Relaxed structures from a DFT study of S on O's site in La2O3 (P-3m1)

They can include metastable forms and reference structures, such as a clean host or a free molecule. Learned potentials proposed many of the starting structures, and made any amorphous part.

A periodic cell (La24O35S, charge +2), relaxed in HSE06:
60
Lattice="7.8705 0 -6.1266 -3.9353 6.8161 -6.1266 3.9353 6.8161 6.1266" pbc="T T T"
O 5.923 5.644 -8.316
O 1.906 5.692 -8.252
O 3.891 9.152 -8.253
La 5.824 7.926 -7.651
La 3.89 4.627 -7.649
La 1.945 7.976 -7.639
O 3.965 6.829 -6.206
O -0.048 6.87 -6.159
O 5.934 10.037 -6.179
O 6.034 3.407 -6.141
La 3.923 2.267 -4.656
La 1.989 5.656 -4.681
La -0.098 9.025 -4.683
La 5.986 5.697 -4.598
La 3.948 9.037 -4.624
La 7.822 9.085 -4.615
La 7.828 2.467 -4.481
La -1.905 5.591 -4.537
La 5.791 12.481 -4.517
O 3.989 4.551 -4.056
O -2.124 7.908 -4.093
O 1.947 7.954 -4.073
O 0.034 4.501 -4.021
O 5.905 7.922 -3.95
O 3.884 11.31 -3.984
O 7.828 11.368 -3.956
O 5.885 1.153 -3.94
O 8.071 4.708 -3.711
O 0.031 2.278 -2.263
O 2 5.671 -2.259
O -0.045 8.92 -2.293
O 3.946 2.309 -2.231
O 5.908 5.676 -2.194
O 3.911 9.059 -2.194
O 7.798 9.178 -2.174
O 1.961 12.454 -2.207
La 2.058 1.148 -1.647
La 0.052 4.529 -1.568
La 3.97 4.552 -1.606
La 1.969 7.902 -1.629
La 9.768 8.265 -1.556
La 5.894 7.949 -1.5
La 0.145 11.077 -1.546
La 3.914 11.322 -1.512
La 7.774 4.564 -1.346
O 10.471 6.055 -0.888
O 5.901 3.515 -0.096
O 1.895 10.15 -0.088
O 1.927 3.503 -0.016
O 0.038 6.718 0.002
O 3.896 6.785 0.002
O 7.737 6.812 -0.045
S 11.734 6.8 -0.039
O 5.871 10.211 -0.009
La 1.987 5.705 1.256
La 5.827 5.64 1.526
La 3.937 9.034 1.481
O 5.915 7.929 2.123
O 3.809 4.516 2.239
O 1.927 7.882 2.236

A periodic cell (La24O35S, charge +1, net moment 1 μB), relaxed in HSE06:
60
Lattice="7.8705 0 -6.1266 -3.9353 6.8161 -6.1266 3.9353 6.8161 6.1266" pbc="T T T"
O 5.94 5.619 -8.262
O 3.959 9.164 -8.253
O 1.907 5.685 -8.235
La 3.891 4.583 -7.62
La 5.858 7.893 -7.641
La 1.999 7.985 -7.623
O 3.957 6.829 -6.175
O 5.962 3.371 -6.088
O -0.039 6.833 -6.131
O 5.929 10.21 -6.112
La -0.059 9.005 -4.688
La 3.997 2.276 -4.642
La 1.998 5.65 -4.625
La 5.937 5.727 -4.59
La 3.89 9.072 -4.603
La 7.803 9.139 -4.64
La 7.833 2.443 -4.506
La -1.889 5.543 -4.515
La 5.793 12.462 -4.493
O 3.982 4.561 -3.99
O -2.101 7.866 -4.022
O 1.943 7.921 -3.994
O 5.934 1.139 -3.894
O 0.067 4.496 -3.95
O 7.931 4.668 -3.866
O 5.871 7.967 -3.947
O 3.874 11.315 -3.924
O 7.84 11.386 -3.891
O -0.06 8.963 -2.261
O 0.026 2.245 -2.24
O 3.991 2.314 -2.205
O 1.999 5.663 -2.184
O 7.797 9.137 -2.179
O 1.934 12.495 -2.238
O 5.924 5.71 -2.135
O 9.973 5.769 -2.105
O 3.886 9.07 -2.142
La 2.071 1.169 -1.639
La 9.756 8.095 -1.618
La 0.04 11.187 -1.625
La 0.063 4.497 -1.49
La 3.978 4.559 -1.529
La 1.933 7.901 -1.541
La 5.866 7.981 -1.506
La 3.873 11.355 -1.486
La 7.926 4.623 -1.44
O 1.934 3.422 -0.015
O 5.905 3.406 -0.003
O 0.001 6.809 -0.005
O 3.909 6.803 0.041
O 7.905 6.794 0.008
S 11.801 6.814 -0.006
O 5.896 10.227 -0.003
O 1.908 10.265 -0.039
La 5.871 5.648 1.492
La 2.012 5.738 1.509
La 3.975 9.052 1.488
O 3.91 4.466 2.122
O 5.96 7.949 2.103
O 1.925 8.013 2.13

A periodic cell (La24O35S), relaxed in HSE06:
60
Lattice="7.8705 0 -6.1266 -3.9353 6.8161 -6.1266 3.9353 6.8161 6.1266" pbc="T T T"
O 5.932 5.637 -8.222
O 1.914 5.674 -8.226
O 3.954 9.137 -8.222
La 3.905 4.555 -7.608
La 5.907 7.925 -7.608
La 1.986 7.971 -7.607
O 5.906 3.363 -6.106
O -0.036 6.839 -6.113
O 3.934 6.815 -6.13
O 5.942 10.244 -6.113
La 4.006 2.272 -4.64
La 1.989 5.657 -4.611
La 5.91 5.709 -4.61
La -0.035 9.026 -4.639
La 3.903 9.078 -4.61
La 7.831 9.148 -4.64
La 7.876 2.354 -4.495
La -1.903 5.631 -4.494
La 5.827 12.462 -4.497
O 3.96 4.55 -3.974
O 1.961 7.926 -3.973
O 5.882 7.969 -3.972
O 5.922 1.132 -3.87
O 0.056 4.519 -3.939
O 7.863 4.605 -3.936
O -1.98 7.934 -3.87
O 3.883 11.322 -3.941
O 7.86 11.379 -3.871
O 0.008 2.253 -2.26
O 9.849 5.697 -2.259
O 1.945 12.5 -2.26
O 3.984 2.309 -2.195
O 1.986 5.662 -2.16
O 5.907 5.707 -2.157
O 0.006 9.025 -2.192
O 3.907 9.081 -2.159
O 7.811 9.114 -2.191
La 2.042 1.17 -1.635
La 9.768 7.999 -1.634
La -0.009 11.277 -1.633
La 0.037 4.483 -1.491
La 3.965 4.551 -1.52
La 7.903 4.607 -1.491
La 1.957 7.92 -1.52
La 5.879 7.976 -1.519
La 3.864 11.359 -1.49
O 1.931 3.389 -0.02
O 5.896 3.409 -0.005
O 0 6.814 0
O 3.932 6.816 0.003
O 7.907 6.8 -0.025
O 5.899 10.227 -0.005
O 1.965 10.266 -0.019
La 1.961 5.708 1.479
La 5.878 5.66 1.478
La 3.96 9.078 1.478
O 3.913 4.495 2.095
O 1.934 7.994 2.094
O 5.953 7.957 2.092
S 3.934 6.816 6.124

A periodic cell (La24O35S, charge -1, net moment 1 μB), relaxed in HSE06:
60
Lattice="7.8705 0 -6.1266 -3.9353 6.8161 -6.1266 3.9353 6.8161 6.1266" pbc="T T T"
O 5.947 5.643 -8.22
O 1.912 5.666 -8.227
O 3.945 9.147 -8.22
La 3.923 4.561 -7.626
La 5.903 7.936 -7.626
La 1.989 7.963 -7.624
O 1.966 3.414 -6.128
O 5.895 3.397 -6.104
O -0.009 6.841 -6.114
O 3.936 6.816 -6.124
O 5.93 10.239 -6.116
La 7.831 9.133 -4.651
La 3.991 2.289 -4.647
La 1.984 5.67 -4.613
La 5.908 5.701 -4.614
La -0.019 9.037 -4.648
La 3.912 9.085 -4.616
La 7.879 2.332 -4.496
La -1.924 5.648 -4.493
La 5.851 12.479 -4.498
O 3.954 4.565 -3.964
O 1.976 7.935 -3.967
O 5.884 7.962 -3.969
O 5.877 1.168 -3.879
O 0.059 4.538 -3.931
O 7.858 4.603 -3.933
O -1.925 7.964 -3.877
O 3.899 11.321 -3.938
O 7.872 11.323 -3.88
O 9.803 5.678 -2.251
O 0.003 2.315 -2.248
O 3.978 2.32 -2.193
O 1.992 5.678 -2.158
O 5.9 5.705 -2.16
O 0.018 9.037 -2.194
O 3.921 9.076 -2.165
O 7.814 9.105 -2.195
O 1.995 12.474 -2.25
La 2.027 1.165 -1.629
La 9.796 7.995 -1.634
La -0.003 11.306 -1.632
La 0.045 4.505 -1.477
La 3.963 4.555 -1.513
La 7.896 4.605 -1.48
La 1.968 7.939 -1.514
La 5.891 7.97 -1.515
La 3.883 11.351 -1.481
S 0.003 0.004 -0.002
O 1.948 3.399 -0.015
O 5.905 3.411 -0.002
O 0.003 6.819 0
O 3.937 6.825 -0.003
O 7.887 6.803 -0.014
O 1.982 10.243 -0.021
La 1.97 5.705 1.498
La 5.888 5.677 1.496
La 3.951 9.084 1.497
O 3.931 4.497 2.092
O 1.929 7.997 2.094
O 5.96 7.974 2.098

A periodic cell (La24O35S, charge -2), relaxed in HSE06:
60
Lattice="7.8705 0 -6.1266 -3.9353 6.8161 -6.1266 3.9353 6.8161 6.1266" pbc="T T T"
O 5.925 5.644 -8.213
O 1.908 5.654 -8.247
O 3.852 9.033 -8.149
La 5.944 8.039 -7.659
La 3.909 4.568 -7.616
La 1.933 7.94 -7.575
O 5.818 3.423 -6.154
O -0.048 6.788 -6.151
O 1.974 3.419 -6.121
O 3.855 6.772 -6.072
O 5.946 10.277 -6.125
La 7.854 9.129 -4.66
La 4.031 2.289 -4.616
La 1.992 5.671 -4.579
La 5.866 5.742 -4.645
La -0.108 9.114 -4.554
La 3.86 9.085 -4.634
La -1.9 5.588 -4.508
La 5.836 12.484 -4.511
La 8 2.359 -4.42
O 7.737 4.634 -3.984
O 1.954 7.923 -3.954
O 5.87 7.999 -4.007
O 3.907 11.322 -3.952
O 5.914 1.14 -3.855
O 0.074 4.523 -3.895
O 3.954 4.561 -3.927
O -1.932 7.793 -3.885
O 7.861 11.364 -3.889
O 1.964 12.511 -2.26
O 0.016 2.286 -2.227
O 3.971 2.329 -2.161
O 5.925 5.73 -2.162
O 9.811 5.857 -2.23
O 3.926 9.091 -2.188
O 7.807 9.127 -2.221
O 2.009 5.652 -2.109
O 0.142 9.015 -2.128
La -0.122 11.291 -1.696
La 2.042 1.168 -1.604
La 7.985 4.535 -1.559
La 9.779 8.061 -1.607
La 0.025 4.522 -1.456
La 4.021 4.567 -1.48
La 2.013 7.907 -1.47
La 5.887 7.981 -1.536
La 3.848 11.363 -1.498
S 0.004 0.01 0.006
O 1.93 3.372 0.011
O 5.91 3.42 0.004
O 0.005 6.82 0.005
O 4.025 6.878 -0.046
O 7.926 6.863 0.036
O 2.062 10.228 0.041
La 1.933 5.609 1.544
La 5.946 5.711 1.46
La 3.97 9.082 1.501
O 4.027 4.615 2.032
O 1.954 8.005 2.096
O 5.971 7.998 2.132

A periodic cell (La24O35S, charge +1, net moment 1 μB), relaxed in HSE06:
60
Lattice="7.8705 0 -6.1266 -3.9353 6.8161 -6.1266 3.9353 6.8161 6.1266" pbc="T T T"
O 1.894 5.673 -8.26
O 5.956 5.618 -8.25
O 3.966 9.139 -8.232
La 3.904 4.606 -7.638
La 5.911 7.906 -7.622
La 2.018 7.967 -7.618
O 3.933 6.786 -6.175
O 5.881 3.381 -6.115
O -0.061 6.781 -6.089
O 1.967 10.222 -6.127
O 5.928 10.257 -6.126
La 7.827 9.176 -4.687
La 4.012 2.301 -4.64
La 1.993 5.627 -4.592
La 5.912 5.723 -4.603
La -0.029 9.029 -4.643
La 3.894 9.075 -4.625
La 7.893 2.377 -4.49
La -1.807 5.626 -4.503
La 5.743 12.491 -4.514
O 1.958 7.902 -3.986
O 5.888 7.984 -3.994
O 7.859 11.514 -4.011
O 5.942 1.143 -3.89
O 0.075 4.437 -3.871
O 3.966 4.562 -3.949
O 7.866 4.614 -3.929
O -1.984 7.919 -3.892
O 3.857 11.323 -3.947
O 7.795 9.195 -2.26
O 4.011 2.306 -2.182
O 9.853 5.712 -2.239
O 0.003 9.018 -2.201
O 3.904 9.069 -2.181
O 1.926 12.489 -2.241
O 0.008 2.12 -2.123
O 1.983 5.646 -2.136
O 5.91 5.729 -2.143
La 2.122 1.142 -1.617
La 9.678 8.005 -1.627
La -0.023 11.254 -1.642
La 3.976 4.554 -1.506
La 7.898 4.603 -1.487
La 1.956 7.908 -1.527
La 5.877 8.004 -1.539
La 3.856 11.33 -1.49
La 0.043 4.455 -1.444
O 1.941 3.373 -0.004
O -0.001 6.817 -0.002
O 3.934 6.844 0.043
O 7.929 6.848 -0.038
O 5.902 10.224 -0.002
O 1.987 10.25 -0.016
S -0.001 13.629 0
La 1.957 5.727 1.49
La 5.851 5.664 1.487
La 3.965 9.025 1.507
O 3.902 4.493 2.101
O 1.913 8.014 2.119
O 5.974 7.958 2.129

A periodic cell (La24O35S, charge +4, net moment 2 μB), relaxed in DD-RSH-CAM:
60
Lattice="7.8705 0 -6.1266 -3.9353 6.8161 -6.1266 3.9353 6.8161 6.1266" pbc="T T T"
S 3.822 6.812 -12.032
O 1.881 5.664 -8.376
O 5.917 5.659 -8.366
O 3.852 9.115 -8.302
La 5.813 7.929 -7.695
La 3.878 4.68 -7.641
La 1.964 7.91 -7.594
O 5.976 3.46 -6.19
O 3.891 6.79 -6.25
O 2.072 3.395 -6.133
O -0.008 6.842 -6.1
O 7.897 6.789 -6.055
O 5.79 10.185 -6.132
La 3.843 2.316 -4.726
La 7.853 8.957 -4.709
La 2.016 5.646 -4.616
La -1.718 5.674 -4.58
La 5.979 5.675 -4.581
La 3.936 9.014 -4.606
La -0.036 9.061 -4.626
La 5.573 12.345 -4.636
La 7.975 2.564 -4.513
O 7.852 11.472 -4.228
O 5.968 1.114 -4.143
O 0.082 4.463 -3.989
O 3.985 4.536 -4.025
O -2.056 7.947 -4.04
O 1.961 7.937 -4.019
O 5.911 7.908 -3.998
O 3.733 11.273 -3.957
O 8.056 4.728 -3.706
O 4.021 2.207 -2.327
O 7.805 9.291 -2.336
O 0.023 2.239 -2.195
O 1.998 5.647 -2.189
O 5.863 5.685 -2.183
O -0.035 8.938 -2.212
O 3.962 9.043 -2.19
O 1.92 12.489 -2.113
La 2.07 1.154 -1.633
La 0.028 4.517 -1.569
La 3.972 4.492 -1.611
La 2.002 7.901 -1.612
La 5.93 7.96 -1.562
La 9.724 8.302 -1.54
La 0.151 11.082 -1.475
La 3.896 11.295 -1.523
La 7.685 4.512 -1.367
O 10.616 6.167 -0.788
O 5.824 3.442 -0.115
O 7.825 6.82 -0.09
O 1.959 10.117 -0.11
O 1.918 3.472 0.038
O 3.896 6.781 0.072
La 1.998 5.721 1.256
La 3.915 9.002 1.512
La 5.722 5.664 1.57
O 5.906 7.931 2.132
O 3.789 4.528 2.309
O 1.92 7.876 2.254

A periodic cell (La24O35S, charge +3, net moment 1 μB), relaxed in DD-RSH-CAM:
60
Lattice="7.8705 0 -6.1266 -3.9353 6.8161 -6.1266 3.9353 6.8161 6.1266" pbc="T T T"
O 5.917 5.643 -8.324
O 1.862 5.661 -8.278
O 3.878 9.148 -8.268
La 3.868 4.637 -7.676
La 1.971 7.934 -7.672
La 5.8 7.914 -7.668
O 6.024 3.418 -6.171
O 3.933 6.827 -6.244
O -0.041 6.888 -6.168
O 5.912 10.145 -6.198
S 7.821 0.056 -6.117
La 3.949 2.262 -4.698
La 1.994 5.631 -4.675
La -0.096 9.004 -4.68
La 5.973 5.715 -4.604
La 3.902 9.031 -4.605
La 7.828 9.072 -4.615
La 7.87 2.534 -4.482
La -1.884 5.58 -4.527
La 5.716 12.381 -4.511
O 5.984 1.075 -4.078
O 3.989 4.534 -4.072
O -2.145 7.894 -4.11
O 1.944 7.929 -4.058
O 0.038 4.478 -4.019
O 5.884 7.946 -3.98
O 7.819 11.392 -4.003
O 3.796 11.303 -3.93
O 8.053 4.738 -3.707
O 4.007 2.275 -2.3
O 2.001 5.647 -2.254
O -0.059 8.88 -2.292
O 0.049 2.255 -2.247
O 5.871 5.694 -2.211
O 3.902 9.049 -2.186
O 7.784 9.195 -2.203
O 1.871 12.493 -2.105
La 2.113 1.191 -1.654
La 0.049 4.523 -1.575
La 3.971 4.535 -1.626
La 1.966 7.877 -1.63
La 9.742 8.315 -1.554
La 5.884 7.957 -1.521
La 0.108 11.005 -1.516
La 3.863 11.31 -1.487
La 7.71 4.564 -1.346
O 10.633 6.175 -0.831
O 5.869 3.515 -0.093
O 7.818 6.783 -0.1
O 1.87 10.123 -0.111
O 1.94 3.487 -0.02
O 0.038 6.715 0.008
O 3.904 6.765 0.041
O 5.88 10.182 -0.006
La 1.982 5.722 1.26
La 3.963 9.008 1.498
La 5.754 5.632 1.576
O 5.956 7.916 2.123
O 1.928 7.898 2.247
O 3.78 4.499 2.279

A periodic cell (La24O35S, charge +2), relaxed in DD-RSH-CAM:
60
Lattice="7.8705 0 -6.1266 -3.9353 6.8161 -6.1266 3.9353 6.8161 6.1266" pbc="T T T"
O 5.92 5.644 -8.312
O 1.9 5.69 -8.256
O 3.884 9.147 -8.25
La 3.885 4.63 -7.661
La 5.823 7.93 -7.655
La 1.94 7.974 -7.651
O 3.966 6.825 -6.204
O -0.05 6.883 -6.162
O 5.94 10.031 -6.179
O 6.035 3.4 -6.147
La 3.926 2.272 -4.652
La 1.987 5.654 -4.675
La -0.099 9.022 -4.674
La 5.983 5.702 -4.593
La 3.949 9.031 -4.616
La 7.825 9.088 -4.606
La 7.829 2.465 -4.472
La -1.907 5.6 -4.525
La 5.79 12.477 -4.516
O 3.985 4.551 -4.057
O -2.115 7.917 -4.073
O 1.95 7.949 -4.071
O 0.029 4.505 -4.022
O 3.887 11.304 -3.986
O 7.827 11.367 -3.952
O 5.879 1.149 -3.941
O 5.909 7.926 -3.949
O 8.057 4.704 -3.709
O 0.035 2.283 -2.269
O 1.998 5.668 -2.262
O -0.037 8.919 -2.289
O 3.947 2.312 -2.239
O 5.898 5.679 -2.2
O 3.912 9.054 -2.197
O 7.801 9.177 -2.171
O 1.968 12.452 -2.215
La 2.064 1.148 -1.661
La 0.05 4.53 -1.573
La 3.966 4.553 -1.613
La 1.971 7.896 -1.636
La 9.775 8.272 -1.556
La 5.897 7.949 -1.507
La 0.151 11.073 -1.545
La 3.911 11.315 -1.522
La 7.75 4.559 -1.347
O 10.497 6.071 -0.872
O 5.9 3.526 -0.102
O 7.731 6.803 -0.052
O 1.891 10.147 -0.095
O 1.927 3.514 -0.014
O 0.043 6.709 0.008
O 3.888 6.783 0.007
S 11.737 6.8 -0.04
O 5.869 10.21 -0.01
La 1.984 5.704 1.263
La 5.828 5.639 1.531
La 3.943 9.037 1.488
O 5.92 7.93 2.118
O 3.813 4.515 2.241
O 1.931 7.89 2.239

A periodic cell (La24O35S, charge +1, net moment 1 μB), relaxed in DD-RSH-CAM:
60
Lattice="7.8705 0 -6.1266 -3.9353 6.8161 -6.1266 3.9353 6.8161 6.1266" pbc="T T T"
O 5.925 5.649 -8.265
O 1.903 5.688 -8.229
O 3.929 9.138 -8.237
La 3.895 4.613 -7.622
La 5.865 7.926 -7.626
La 1.968 7.982 -7.621
O 3.956 6.822 -6.166
O 1.947 3.41 -6.115
O 5.993 3.37 -6.123
O -0.062 6.875 -6.135
O 5.942 10.135 -6.117
La 3.972 2.266 -4.634
La 1.999 5.647 -4.638
La 5.969 5.693 -4.576
La -0.054 9.012 -4.646
La 3.931 9.044 -4.597
La 7.814 9.146 -4.621
La 7.868 2.395 -4.493
La -1.926 5.643 -4.517
La 5.8 12.48 -4.489
O 0.028 4.538 -3.994
O 3.991 4.547 -4.007
O 1.964 7.929 -4.012
O 5.911 1.147 -3.883
O -2.032 7.939 -3.933
O 5.905 7.933 -3.947
O 3.889 11.297 -3.948
O 7.84 11.394 -3.889
O 7.984 4.652 -3.791
O 0.024 2.298 -2.27
O 3.953 2.306 -2.208
O 2.003 5.659 -2.228
O 5.91 5.691 -2.151
O -0.002 8.947 -2.228
O 3.92 9.055 -2.152
O 7.782 9.164 -2.175
O 1.979 12.478 -2.244
O 9.948 5.764 -2.015
La 2.03 1.15 -1.643
La 3.962 4.548 -1.556
La 1.97 7.891 -1.561
La 9.775 8.194 -1.616
La 0.121 11.155 -1.601
La 0.052 4.531 -1.526
La 5.896 7.961 -1.505
La 3.891 11.336 -1.497
La 7.829 4.559 -1.389
O 5.922 3.45 -0.052
S 11.695 6.77 -0.104
O 1.906 10.242 -0.075
O 1.922 3.484 0.002
O 0.059 6.731 0.011
O 3.877 6.772 0.03
O 7.825 6.798 0.022
La 2.012 5.725 1.42
La 5.875 5.655 1.504
La 3.957 9.085 1.484
O 1.928 7.992 2.147
O 5.925 7.951 2.11
O 3.901 4.482 2.157

A periodic cell (La24O35S), relaxed in DD-RSH-CAM:
60
Lattice="7.8705 0 -6.1266 -3.9353 6.8161 -6.1266 3.9353 6.8161 6.1266" pbc="T T T"
O 5.933 5.636 -8.223
O 1.913 5.674 -8.227
O 3.955 9.138 -8.223
La 3.904 4.554 -7.613
La 5.907 7.924 -7.612
La 1.986 7.972 -7.611
O 5.905 3.362 -6.105
O -0.035 6.841 -6.113
O 3.933 6.815 -6.131
O 5.943 10.242 -6.113
La 4.008 2.272 -4.635
La 1.99 5.656 -4.606
La 5.91 5.71 -4.605
La -0.035 9.025 -4.634
La 3.902 9.078 -4.605
La 7.831 9.149 -4.635
La 7.876 2.355 -4.488
La -1.902 5.63 -4.487
La 5.826 12.461 -4.49
O 3.961 4.551 -3.972
O 1.961 7.925 -3.971
O 5.881 7.969 -3.97
O 5.922 1.133 -3.867
O 0.056 4.519 -3.937
O 7.862 4.605 -3.934
O -1.979 7.934 -3.867
O 3.884 11.322 -3.94
O 7.86 11.378 -3.867
O 0.008 2.254 -2.263
O 9.848 5.696 -2.263
O 1.946 12.499 -2.264
O 3.984 2.31 -2.196
O 1.986 5.662 -2.161
O 5.907 5.708 -2.159
O 0.007 9.025 -2.194
O 3.906 9.081 -2.161
O 7.811 9.114 -2.193
La 2.043 1.171 -1.642
La 9.767 7.999 -1.641
La -0.009 11.276 -1.64
La 0.038 4.482 -1.496
La 3.967 4.552 -1.525
La 7.903 4.609 -1.496
La 1.957 7.918 -1.525
La 5.878 7.977 -1.524
La 3.862 11.359 -1.495
O 1.93 3.391 -0.02
O 5.896 3.409 -0.005
O 0 6.814 0
O 3.932 6.816 0.004
O 7.907 6.799 -0.025
O 5.899 10.227 -0.005
O 1.967 10.266 -0.02
La 1.96 5.708 1.483
La 5.878 5.659 1.482
La 3.961 9.078 1.482
O 3.913 4.495 2.096
O 1.934 7.995 2.095
O 5.954 7.957 2.093
S 3.934 6.816 6.124

A periodic cell (La24O35S, charge -1, net moment 1 μB), relaxed in DD-RSH-CAM:
60
Lattice="7.8705 0 -6.1266 -3.9353 6.8161 -6.1266 3.9353 6.8161 6.1266" pbc="T T T"
O 1.856 5.63 -8.205
O 6.009 5.612 -8.209
O 3.949 9.218 -8.204
La 2.032 7.934 -7.651
La 3.924 4.616 -7.649
La 5.853 7.91 -7.65
O 5.884 3.385 -6.108
O 3.941 6.818 -6.117
O -0.007 6.856 -6.108
O 5.936 10.226 -6.101
La 3.974 2.303 -4.655
La 0.008 9.048 -4.652
La 7.832 9.108 -4.654
La 1.976 5.67 -4.622
La 5.917 5.696 -4.622
La 3.924 9.097 -4.621
La -1.935 5.673 -4.45
La 7.868 2.307 -4.447
La 5.881 12.479 -4.447
O 3.951 4.563 -3.976
O 1.978 7.937 -3.975
O 5.884 7.959 -3.976
O 5.835 1.171 -3.901
O 0.045 4.53 -3.944
O 7.869 4.594 -3.942
O -1.904 8.002 -3.9
O 3.898 11.336 -3.941
O 7.881 11.287 -3.901
O 0.019 2.263 -2.246
O 3.985 2.317 -2.185
O 1.996 5.675 -2.18
O 5.902 5.712 -2.181
O 9.848 5.705 -2.246
O 0.013 9.033 -2.181
O 3.916 9.075 -2.179
O 7.816 9.111 -2.185
O 1.949 12.498 -2.244
La 2.059 1.172 -1.623
La 9.772 8.019 -1.623
La -0.017 11.273 -1.624
La 0.073 4.485 -1.482
La 3.964 4.552 -1.532
La 7.895 4.643 -1.482
La 1.959 7.93 -1.532
La 5.886 7.979 -1.532
La 3.844 11.335 -1.484
S 0.001 0.006 -0.002
O 1.979 3.432 -0.046
O 5.908 3.45 0.022
O 0.032 6.796 0.02
O 3.936 6.821 0.005
O 7.849 6.812 -0.041
O 1.985 10.215 -0.043
O 5.872 10.214 0.022
La 1.963 5.703 1.491
La 5.895 5.668 1.493
La 3.959 9.09 1.491
O 3.918 4.516 2.122
O 1.95 7.987 2.123
O 5.942 7.959 2.123

A periodic cell (La24O35S, charge -2), relaxed in DD-RSH-CAM:
60
Lattice="7.8705 0 -6.1266 -3.9353 6.8161 -6.1266 3.9353 6.8161 6.1266" pbc="T T T"
O 1.91 5.651 -8.254
O 5.929 5.643 -8.213
O 3.859 9.022 -8.137
La 5.957 8.048 -7.664
La 3.913 4.56 -7.621
La 1.932 7.931 -7.583
O 5.783 3.419 -6.168
O -0.046 6.777 -6.161
O 1.973 3.417 -6.12
O 3.843 6.755 -6.061
O 5.949 10.28 -6.145
La 7.854 9.129 -4.655
La 4.033 2.285 -4.611
La 2 5.669 -4.571
La 5.857 5.744 -4.638
La 3.854 9.085 -4.628
La -1.892 5.584 -4.5
La -0.11 9.125 -4.547
La 5.837 12.485 -4.503
La 8.02 2.358 -4.401
O 7.726 4.625 -3.995
O 5.866 7.999 -4.015
O 3.906 11.322 -3.959
O 0.079 4.53 -3.881
O 3.957 4.559 -3.915
O -1.917 7.791 -3.882
O 1.952 7.922 -3.949
O 7.864 11.36 -3.891
O 5.915 1.139 -3.848
O 1.964 12.511 -2.268
O 0.014 2.29 -2.224
O 3.973 2.328 -2.155
O 5.926 5.729 -2.167
O 9.796 5.859 -2.233
O 3.923 9.092 -2.199
O 7.8 9.121 -2.235
O 2.014 5.652 -2.1
O 0.152 9.025 -2.118
La -0.142 11.292 -1.715
La 2.042 1.166 -1.612
La 7.986 4.525 -1.566
La 9.772 8.066 -1.616
La 0.025 4.523 -1.46
La 4.026 4.566 -1.487
La 2.022 7.906 -1.477
La 5.879 7.981 -1.545
La 3.846 11.366 -1.503
O 4.037 6.895 -0.055
S 0.004 0.008 0.005
O 1.928 3.37 0.031
O 5.91 3.419 0.004
O 0.004 6.822 0.006
O 7.924 6.874 0.046
O 2.096 10.232 0.054
La 1.921 5.602 1.549
La 5.948 5.72 1.468
La 3.966 9.09 1.507
O 4.02 4.627 2.021
O 1.949 8.007 2.097
O 5.969 8 2.139

A periodic cell (La24O35S, charge +1, net moment 1 μB), relaxed in DD-RSH-CAM:
60
Lattice="7.8705 0 -6.1266 -3.9353 6.8161 -6.1266 3.9353 6.8161 6.1266" pbc="T T T"
O 5.959 5.616 -8.253
O 1.89 5.673 -8.264
O 3.967 9.141 -8.236
La 3.902 4.611 -7.649
La 5.912 7.902 -7.628
La 2.02 7.969 -7.624
O 3.933 6.785 -6.178
O 5.878 3.381 -6.116
O -0.063 6.782 -6.088
O 1.967 10.222 -6.127
O 5.927 10.257 -6.128
S 7.869 13.626 -6.124
La 7.824 9.184 -4.685
La 4.015 2.304 -4.637
La 1.996 5.624 -4.586
La 5.913 5.727 -4.598
La -0.029 9.027 -4.639
La 3.89 9.073 -4.62
La 7.893 2.379 -4.483
La -1.798 5.625 -4.498
La 5.734 12.491 -4.508
O 1.957 7.899 -3.985
O 5.886 7.986 -3.994
O 7.859 11.527 -4.022
O 5.942 1.143 -3.888
O 0.077 4.435 -3.866
O 3.969 4.563 -3.947
O 7.865 4.613 -3.927
O -1.983 7.918 -3.89
O 3.855 11.322 -3.943
O 7.794 9.197 -2.265
O 4.011 2.306 -2.185
O 9.852 5.714 -2.242
O 0.004 9.019 -2.203
O 3.901 9.068 -2.183
O 1.926 12.49 -2.242
O 0.008 2.108 -2.113
O 1.985 5.644 -2.137
O 5.912 5.733 -2.145
La 2.127 1.143 -1.622
La 9.671 8.007 -1.633
La -0.024 11.251 -1.648
La 3.98 4.556 -1.511
La 7.899 4.606 -1.491
La 1.955 7.904 -1.532
La 5.874 8.008 -1.545
La 3.853 11.328 -1.492
La 0.045 4.447 -1.446
O 1.941 3.374 -0.002
O -0.002 6.817 -0.002
O 3.934 6.845 0.046
O 7.931 6.848 -0.039
O 5.903 10.225 -0.003
O 1.99 10.251 -0.015
La 1.956 5.731 1.495
La 5.848 5.662 1.494
La 3.967 9.021 1.518
O 3.9 4.492 2.105
O 1.909 8.016 2.122
O 5.979 7.957 2.133
